Mg3CdZn4Se8 (P3m1)

Mg3CdZn4Se8 was built from CdZnSe2 (P3m1; itself made from CdSe by substitution) by replacing 75% of the Cd by Mg in an ordered pattern.

Method
We optimised the atoms and lattice with plane-wave PBE in VASP, keeping the symmetry. We then ran the hybrid HSE06@PBE (GPAW) on the result. For comparison we relaxed it with the machine-learned potential PET-MAD-S 1.6.

Computing times, on virtual CPUs of a shared server
Method | k-points | One run
PBE (VASP) | 4×4×4 | not given
HSE06@PBE (GPAW) | 2×2×2 | 4.4 min on 4 CPUs
PET-MAD-S 1.6 | n/a | under 1 s on 1 CPU
One run is the wall time to compute the 16-atom cell from scratch, at fixed geometry with those k-points, plus any analysis of its bands, orbitals and charges, which differs between methods.

Structure
The crystal is trigonal (P3m1). Its primitive cell in POSCAR format:
Mg3CdZn4Se8
1.0
0 0 6.8339
8.318 0 0
-4.159 7.2036 0
Zn Se Mg Cd
4 8 3 1
Direct
0.5007 0.0011 0.0023
0.5007 0.0011 0.4989
0.5013 0.5 0
0.5007 0.4977 0.4989
0.8638 0.0044 0.0088
0.8638 0.0044 0.4956
0.866 0.5 0
0.8638 0.4912 0.4956
0.3823 0.3337 0.1663
0.3823 0.3337 0.6674
0.3823 0.8326 0.1663
0.3949 0.8333 0.6667
0.0004 0.3342 0.1658
0.0004 0.3342 0.6684
0.0004 0.8316 0.1658
0.0033 0.8333 0.6667

Stability
At 0 K, PET-MAD-S 1.6 finds no imaginary vibration in a supercell of 32 atoms.

Properties
Property | PBE | HSE06@PBE | PET-MAD-S 1.6
Band gap (eV) | 1.35 | 2.26 | n/a
Formation energy (eV/atom) | −0.884 | n/a | −1.060
Volume per atom (Å³) | 25.59 | n/a | 24.81
Bulk modulus (GPa) | n/a | n/a | 53

In PBE the gap is direct in this ordered cell; the valence edge is mainly Se p; the conduction edge is mainly Zn s and Se s.